Sm3NiGaS7 (P63)

The starting structure is Materials Project mp-1192232.

VASP relaxed the atoms and the lattice in PBE, with PBE PAW potentials (S, Ni_pv, Ga_d, Sm_3), a 520 eV cutoff, Gaussian smearing of 0.05 eV and 3×3×4 k-points along the computed cell's own vectors. The spins are collinear and spin–orbit coupling is left out, so no moment has an orbital part. An atom's moment is the part within a sphere round it, so the atoms' moments needn't add up to the cell's. In a test, such moments on V to Ni lay typically 0.2 to 0.4 μB from measured ordered moments. In a test, a search of spin orders like the one below ended with antiparallel spins for three in four known antiferromagnets, and with parallel ones for seven in eight ferromagnets.

Computing times, on virtual CPUs of a shared server
Method | k-points | Work | Runs | Total CPU time
PBE (VASP) | 3×3×4 | 1 cell of 24 atoms, relaxed | 5 | 2.6 h
A total includes any relaxation, mostly from another method's geometry, and further runs for band edges, spin states, other properties or references, whose cells and meshes can differ.

The 4f electrons of Sm are frozen in the core, as in Sm³⁺, so no computed moment includes theirs. By Hund's rules the free ion has 0.71 μB, from spin and orbit together, and a crystal's field can lower that. The PBE formation energy is against the pure elements, each relaxed by the same method. It includes the fitted corrections of Wang et al. (2021) that the Materials Project uses: −0.503 eV for each S. In a test on known compounds, such values lay typically 0.05 eV per atom from measured enthalpies, and over 0.18 in one case of ten. It doesn't show whether the crystal is stable against other compounds.

Net spin moment of the 24-atom cell, without the 4f electrons of Sm: PBE gives 0.00 μB
Formation energy: PBE gives −1.769 eV/atom
Volume: PBE gives 21.31 Å³ per atom

In PBE the state given has antiparallel spins that cancel, and a gap at the computed k-points. Its spins started with sizes of 3 μB on Ni. The crystal was first relaxed from a start with parallel spins, and one other pattern of signs was then tried at that geometry. That lay 42 meV per atom of Ni below the first state, so it was relaxed in its turn and is the one given. The first had parallel spins, with a net moment of 4.00 μB for this cell. An order that wasn't tried may lie lower. The relaxation kept the symmetry of the atoms and their starting spins. Any distortions of under 0.02 Å were then averaged out.

The crystal is hexagonal (P63). Its 24-atom cell in extended XYZ format, in Å:
24
Lattice="9.7444 0 0 -4.8722 8.4389 0 0 0 6.218" pbc="T T T"
S 4.652 0.741 3.435
S 3.188 4.039 3.435
S 6.777 3.659 3.435
S 0.22 7.698 0.326
S 1.685 4.4 0.326
S -1.904 4.78 0.326
S 0 5.626 3.338
S 4.872 2.813 0.229
S -0.155 1.918 4.567
S -3.133 7.614 4.567
S 3.289 7.345 4.567
S 5.027 6.521 1.458
S 8.006 0.825 1.458
S 1.583 1.094 1.458
Ni 0 0 3.063
Ni 0 0 6.172
Ga 0 5.626 5.6
Ga 4.872 2.813 2.491
Sm 2.59 1.843 5.126
Sm 5.173 5.274 5.126
Sm 6.853 1.322 5.126
Sm 2.282 6.596 2.017
Sm -0.301 3.165 2.017
Sm -1.981 7.117 2.017

Spin moments in μB, without the 4f electrons of Sm, in the same order of atoms:
PBE: −0.01 −0.01 −0.01 0.01 0.01 0.01 0.00 0.00 0.02 0.02 0.02 −0.02 −0.02 −0.02 1.14 −1.14 0.00 0.00 0.01 0.01 0.01 −0.01 −0.01 −0.01

The measured lattice constant a is 9.6795 Å (Rudyk, 2014), while PBE gives 9.744 Å. The measured lattice constant c is 6.0934 Å (Rudyk, 2014), while PBE gives 6.218 Å.